Relaxed structures: La2FeAlO6

In La2FeAlO6, every La atom was replaced by Sc, Y or Bi. Each began in the structure of La2FeAlO6, and the atoms and the lattice relaxed within its symmetry.

La2FeAlO6 (Fm-3m), spin-polarized, not the ground state, unstable to distortion according to a learned potential, relaxed in PBE (VASP):
{"group": "Fm-3m", "cell": {"a": 7.631}, "sites": [["Al", "4a", 0, 0, 0], ["Fe", "4b", 0, 0, 0.5], ["La", "8c", 0.25, 0.25, 0.25], ["O", "24e", 0, 0, 0.2478]]}

Sc2FeAlO6 (Fm-3m), spin-polarized, unstable to distortion according to a learned potential, relaxed in PBE (VASP):
{"group": "Fm-3m", "cell": {"a": 7.314}, "sites": [["Al", "4a", 0, 0, 0], ["Fe", "4b", 0, 0, 0.5], ["O", "24e", 0, 0, 0.249], ["Sc", "8c", 0.25, 0.25, 0.25]]}

Bi2FeAlO6 (Fm-3m), spin-polarized, unstable to distortion according to a learned potential, relaxed in PBE (VASP):
{"group": "Fm-3m", "cell": {"a": 7.605}, "sites": [["Al", "4a", 0, 0, 0], ["Bi", "8c", 0.25, 0.25, 0.25], ["Fe", "4b", 0, 0, 0.5], ["O", "24e", 0, 0, 0.2492]]}

Y2FeAlO6 (Fm-3m), held on the lattice of La2FeAlO6, spin-polarized, relaxed in PBE (VASP):
{"group": "Fm-3m", "cell": {"a": 7.696}, "sites": [["Al", "4a", 0, 0, 0], ["Fe", "4b", 0, 0, 0.5], ["O", "24e", 0, 0, 0.2432], ["Y", "8c", 0.25, 0.25, 0.25]]}
